Hexagonal Sr4AlGa3Ge4 from first principles

Sr4AlGa3Ge4 was modelled from BaAlGe (P-6m2) by replacing Ba by Sr, then replacing 75% of the Al by Ga in an ordered pattern.

The geometry is from r2SCAN (our DFT code, 500 eV cutoff) under symmetry constraints. Values from PBEsol (our DFT code) and the machine-learned potential SevenNet-l3i5 follow a separate relaxation.

Computing times, on virtual CPUs of a shared Intel Xeon (Granite Rapids) server
Method | k-points | One run
r2SCAN (our DFT code) | 7×4×4 | 76 s on 1 CPU
r2SCAN (VASP) | 7×4×4 | not given
PBEsol (our DFT code) | 7×4×4 | 31 s on 1 CPU
SevenNet-l3i5 | n/a | 1 s on 1 CPU
One run is the wall time to compute the 12-atom cell from scratch, at fixed geometry with those k-points, plus any analysis of its bands, orbitals and charges, which differs between methods.

A machine-learned potential finds that this structure, once disturbed, distorts and gains at least 9 meV per atom. The density of states is a broadened average over interpolated bands, and can be 20% or more from the value at the Fermi level itself.

data_Sr4AlGa3Ge4
_symmetry_space_group_name_H-M 'P-6m2'
_symmetry_Int_Tables_number 187
_cell_length_a 8.562
_cell_length_b 8.562
_cell_length_c 4.725
_cell_angle_alpha 90
_cell_angle_beta 90
_cell_angle_gamma 120
loop_
_atom_site_label
_atom_site_fract_x
_atom_site_fract_y
_atom_site_fract_z
Ga1 0.1661 0.3323 0.5
Al1 0.6667 0.3333 0.5
Ge1 0.3333 0.1666 0.5
Ge2 0.3333 0.6667 0.5
Sr1 0 0 0
Sr2 0.0044 0.5022 0

At 0 K, PBEsol finds it unstable, with imaginary vibration at the zone centre (down to 54i cm⁻¹).

Method | Formation energy (eV/atom) | Volume per atom (Å³) | Density of states within 0.4 eV of E_F (states/eV per atom)
r2SCAN | −0.605 | 25.00 | 0.37
PBEsol | −0.548 | 24.33 | 0.40
SevenNet-l3i5 | −0.517 | 25.65 | n/a

It has no band gap in r2SCAN, and the states at the Fermi level are mainly Sr d, Ga p and Ge p.